Crystal record: BaRuSbO6 (P312)

The starting structure is a calculated one from the Alexandria database (agm005092940).

Method
VASP relaxed the cell in r2SCAN, with PBE PAW potentials (O, Ru_pv, Sb, Ba_sv_GW), a 520 eV cutoff, Gaussian smearing of 0.1 eV. That geometry also served for the hybrid HSE06 (VASP). A copy was also relaxed with PBEsol (VASP).

Computing times, on virtual CPUs of a shared Intel Xeon server
Method | k-points | One run
r2SCAN (VASP) | 7×7×6 | not given
PBEsol (VASP) | 7×7×6 | not given
MS-B86bl (VASP) | 7×7×6 | not given
MS2 (GPAW) | 7×7×6 | 6.4 min on 8 CPUs
HSE06 (VASP) | 4×4×3 | not given
HSE12s (VASP) | 4×4×3 | not given
HSE06+BSE (VASP) | 6×6×5 | not given
PBEsol+DMFT (w2dynamics) | 8×8×6 | not given
One run is the wall time to compute the 9-atom cell from scratch, at fixed geometry with those k-points, plus any analysis of its bands, orbitals and charges, which differs between methods. The time of a method with +BSE in its name includes its semilocal bands and screening, but not the run whose gap it borrows. DMFT's k-points and times are for primitive cells, which can have fewer atoms, and one run covers its bands and all the iterations of its loop.

Spin-orbit coupling is left out of the properties listed below, though the crystal holds Sb. Optical values are for the mean permittivity over polarisations, from direct transitions, broadened by 0.1 eV or more, and lack excitons, local fields and phonons. They have a k-mesh of their own (10×10×8), which can leave them a few per cent off. The onset of absorption is not the band gap. In tests on known crystals, it was typically 23% too low in PBEsol and 8% too low in r2SCAN. Where d or f shells are partly filled, semilocal DFT can put their empty levels several eV too low, or make an insulator a metal, and the spectrum is then far off. The spins were started parallel, and another order may lie lower.

Structure
The crystal is trigonal (P312). Its primitive cell in POSCAR format:
BaRuSbO6
1.0
5.2775 0 0
-2.6387 4.5704 0
0 0 5.7739
O Ru Sb Ba
6 1 1 1
Direct
0.0049 0.3848 0.6908
0.6152 0.6202 0.6908
0.3798 0.9951 0.6908
0.6152 0.9951 0.3092
0.3798 0.3848 0.3092
0.0049 0.6202 0.3092
0.3333 0.6667 0.5
0.6667 0.3333 0.5
0 0 0

Properties
Band gap (eV): r2SCAN gives 0.67, HSE06 gives 1.94, PBEsol gives 0.00
Formation energy (eV/atom): r2SCAN gives −1.900, PBEsol gives −1.745
Spin moment per atom (μB): r2SCAN gives 0.33, HSE06 gives 0.33, PBEsol gives 0.33
Volume per atom (Å³): r2SCAN gives 15.47, PBEsol gives 15.30
Onset of strong absorption (10 per μm), in eV: r2SCAN gives 2.50

In r2SCAN the valence edge is mainly O p and Ru d; the conduction edge is mainly Ru d. The hybrid HSE12s in the program VASP disagrees on the band gap, giving 2.45 eV. Dynamical mean-field theory (PBEsol+DMFT in w2dynamics; U = 4.8 eV and J = 0.62 eV on Ru d; a static U of 8 eV on O p and 2 eV on Sb p) describes the paramagnet at 600 K. Such results depend on U and J, and a gap is typically 0.6 eV off. The paramagnet is an insulator, whose states are 49% Ru d just below the gap and 73% just above. It has a gap of about 1.1 eV and unscreened d moments of up to 2.4 μB. Excitons were added by the Bethe-Salpeter equation (HSE06+BSE, in VASP), on r2SCAN bands moved rigidly to the gap of HSE06. In tests, such excitons' binding energies lay 10 to 90% above those of published calculations. The ions are held still. In a polar crystal their screening weakens the real binding, at times severalfold if it is well under 1 eV. In a magnet the binding energy is rough, and excitons that flip a spin are left out. In HSE06+BSE, the lowest direct exciton's binding energy is 0.95 eV. The binding energy counts from the smallest direct gap, and that exciton is dark or weak.

Stability
At 0 K, the machine-learned potential SevenNet-0 finds no imaginary vibration in a supercell of 72 atoms.